Ti2I5Br (Cm)

This crystal was built from RuI3 (C2/m) by replacing Ru by Ir, then replacing 16.7% of the I by Br in an ordered pattern, then replacing Ir by Ti.

Structure relaxed by r2SCAN+rVV10 in a DFT program. Also run on that structure: the hybrid HSE06. Relaxed separately: rVV10.

Computing times, on virtual CPUs of a shared AMD EPYC server
Method | k-points | One run
r2SCAN+rVV10 | 7×7×6 | 5.4 min on 4 CPUs
rVV10 | 7×7×6 | 3 min on 2 CPUs
r2SCAN | 7×7×6 | 4.4 min on 2 CPUs
HSE06 | 3×3×3 | 4.4 min on 2 CPUs
PBEsol+DMFT (w2dynamics) | 6×6×6 | not given
One run is the wall time to compute the 8-atom cell from scratch, at fixed geometry with those k-points, plus any analysis of its bands, orbitals and charges, which differs between methods. Semilocal runs correct the energies, forces and stresses of HSE06 for a coarse k-mesh, and a single run's time leaves them out. DMFT's k-points and times are for primitive cells, which can have fewer atoms, and one run covers its bands and all the iterations of its loop.

Spin-orbit coupling is left out of the properties listed below, though the crystal holds I. The formation energy's elemental references include the Br2 molecule and the I2 molecule. The HSE06 k-mesh is coarse, which can put its gap about 0.05 eV off. Bulk Ti2I5Br was computed with parallel spins. At its relaxed geometry under rVV10, the lower of two antiparallel starts ends within 15 meV per magnetic atom, so the true order is left open.

Method | Band gap (eV) | Formation energy (eV/atom) | Spin moment per atom (μB) | Volume per atom (Å³)
r2SCAN+rVV10 | 0.43 | −1.319 | 0.25 | 35.13
HSE06 | 2.14 | n/a | 0.25 | n/a
rVV10 | 0.00 | −1.204 | 0.25 | 34.13

In r2SCAN+rVV10 the valence edge is mainly Ti d; the conduction edge is mainly Ti d. Dynamical mean-field theory (PBEsol+DMFT in w2dynamics; U = 4.6 eV and J = 0.57 eV on Ti d; a static U of 3 eV on Br p and 3 eV on I p) describes the paramagnet at 600 K. Such results depend on U and J, and a gap is typically 0.6 eV off. The paramagnet is an insulator, whose states are 86% Ti d just below the gap and 90% just above. It has a gap of about 0.3 eV and unscreened d moments of up to 1.0 μB.

The crystal is monoclinic (Cm). Its primitive cell in JSON:
{"lattice_angstrom": [[3.4819, -6.01, -0.0215], [3.4819, 6.01, -0.0215], [-2.2142, 0.0, 6.729]], "species": ["Ti", "Ti", "Br", "I", "I", "I", "I", "I"], "fractional": [[0.8435, 0.1646, 0.0031], [0.1646, 0.8435, 0.0031], [0.2043, 0.2043, 0.2235], [0.7655, 0.7655, 0.7507], [0.0809, 0.4226, 0.7657], [0.9335, 0.585, 0.2441], [0.585, 0.9335, 0.2441], [0.4226, 0.0809, 0.7657]]}